Crystal record: ScNi5 (F-43m)

ScNi5 was built from ScCu5 (F-43m) by replacing Cu by Ni.

The geometry is from r2SCAN (our DFT code, 500 eV cutoff) under symmetry constraints. Single-point runs followed with PBEsol+SOC (VASP). Values from the hybrid HSE06 (our DFT code) and PBEsol (our DFT code) follow a separate relaxation.

Computing times, on virtual CPUs of a shared AMD EPYC server
Method | k-points | One run
r2SCAN (our DFT code) | 10×10×10 | 40 s on 1 CPU
PBEsol (our DFT code) | 10×10×10 | 23 s on 1 CPU
PBEsol+SOC (VASP) | 10×10×10 | not given
TPSS (VASP) | 10×10×10 | not given
r2SCAN-L (VASP) | 10×10×10 | not given
HSE06 (our DFT code) | 8×8×8 | 52 s on 6 CPUs
RPA@r2SCAN (VASP) | n/a | not given
PBEsol+DMFT (w2dynamics) | 16×16×16 | not given
One run is the wall time to compute the 6-atom cell from scratch, at fixed geometry with those k-points, plus any analysis of its bands, orbitals and charges, which differs between methods. The RPA's time for a cell covers about twenty starts of its program, on the primitive cell and several k-meshes, which count as one run. DMFT's k-points and times are for primitive cells, which can have fewer atoms, and one run covers its bands and all the iterations of its loop.

The properties listed below are for a state with no moment on Ni. HSE06 tends to make a metal's bands too wide and its moments too large, so a GGA is often nearer to measurement. The density of states is a broadened average over interpolated bands, and can be 20% or more from the value at the Fermi level itself.

data_ScNi5
_symmetry_space_group_name_H-M 'F-43m'
_symmetry_Int_Tables_number 216
_cell_length_a 6.611
_cell_length_b 6.611
_cell_length_c 6.611
_cell_angle_alpha 90
_cell_angle_beta 90
_cell_angle_gamma 90
loop_
_atom_site_label
_atom_site_fract_x
_atom_site_fract_y
_atom_site_fract_z
Sc1 0 0 0
Ni1 0.25 0.25 0.25
Ni2 0.124 0.124 0.624

At 0 K, r2SCAN finds no imaginary vibration at the zone centre. The RPA's numerical error is about 5 meV per atom in a crystal with a clear gap and 15 in one without, or at times three times that, so it doesn't resolve smaller differences. Its formation energies count from magnetic elements whose own energies can be 0.1 to 0.2 eV per atom off. In RPA@r2SCAN (VASP), at the r2SCAN geometry, this crystal's formation energy from the elements is −0.251 eV/atom.

Property | r2SCAN | HSE06 | PBEsol | PBEsol+SOC
Formation energy (eV/atom) | −0.216 | −0.124 | −0.261 | n/a
Volume per atom (Å³) | 12.04 | 12.10 | 11.91 | n/a
Bulk modulus (GPa) | n/a | 173 | 186 | n/a
Density of states at E_F (states/eV per atom) | 1.30 | 0.73 | 1.43 | 1.45
Shear modulus (GPa) | n/a | 83 | 88 | n/a
Debye temperature from elasticity (K) | n/a | 473 | 486 | n/a
Highest phonon at Γ (cm⁻¹) | 403 | 398 | 413 | n/a

It has no band gap in r2SCAN, and the states at the Fermi level are mainly Ni d. It has none in HSE06 either. Dynamical mean-field theory (PBEsol+DMFT in w2dynamics; U = 8.5 eV and J = 0.93 eV on Ni d) describes the paramagnet at 600 K. Such results depend on U and J. The paramagnet is a Fermi liquid. It has a mass enhancement of 1.9 and no large unscreened d moment.